Trigonal In2AlN2P from first principles

In2AlN2P was derived from In2GaN2P (P3m1; itself made from InN by substitution) by replacing Ga by Al.

How was it computed?
r2SCAN: meta-GGA DFT (VASP), gave the structure
PBEsol: plane-wave DFT (VASP), relaxed for itself
PET-MAD-S 1.6: machine-learned potential, relaxed for itself

Computing times, on virtual CPUs of a shared Intel Xeon server
Method | k-points | One run
r2SCAN (VASP) | 13×13×4 | 2.3 min on 2 CPUs
PBEsol (VASP) | 13×13×4 | 88 s on 1 CPU
LAK (VASP) | 13×13×4 | 7.2 min on 1 CPU
PET-MAD-S 1.6 | n/a | under 1 s on 1 CPU
One run is the wall time to compute the 6-atom cell from scratch, at fixed geometry with those k-points, plus any analysis of its bands, orbitals and charges, which differs between methods.

The formation energy's elemental references include orthorhombic P. The density of states is a broadened average over interpolated bands, and can be 20% or more from the value at the Fermi level itself.

Where are the atoms?
The crystal is trigonal (P3m1). Its primitive cell in fractional coordinates:
a, b, c = 3.553, 3.553, 9.197 Å; α, β, γ = 90°, 90°, 120°
N 0 0 0.7492
N 0.3333 0.6667 0.0685
P 0.6667 0.3333 0.4422
Al 0.6667 0.3333 0.6981
In 0 0 0.99
In 0.3333 0.6667 0.302

What does the calculation predict?
Formation energy (eV/atom): r2SCAN gives −0.215, PBEsol gives −0.128, PET-MAD-S 1.6 gives −0.226
Volume per atom (Å³): r2SCAN gives 16.76, PBEsol gives 16.58, PET-MAD-S 1.6 gives 16.57
Bulk modulus (GPa): PET-MAD-S 1.6 gives 108
Density of states at E_F (states/eV per atom): r2SCAN gives 0.12, PBEsol gives 0.16

It has no band gap in r2SCAN.

What is known of its stability?
At 0 K, PET-MAD-S 1.6 finds no imaginary vibration in a supercell of 24 atoms.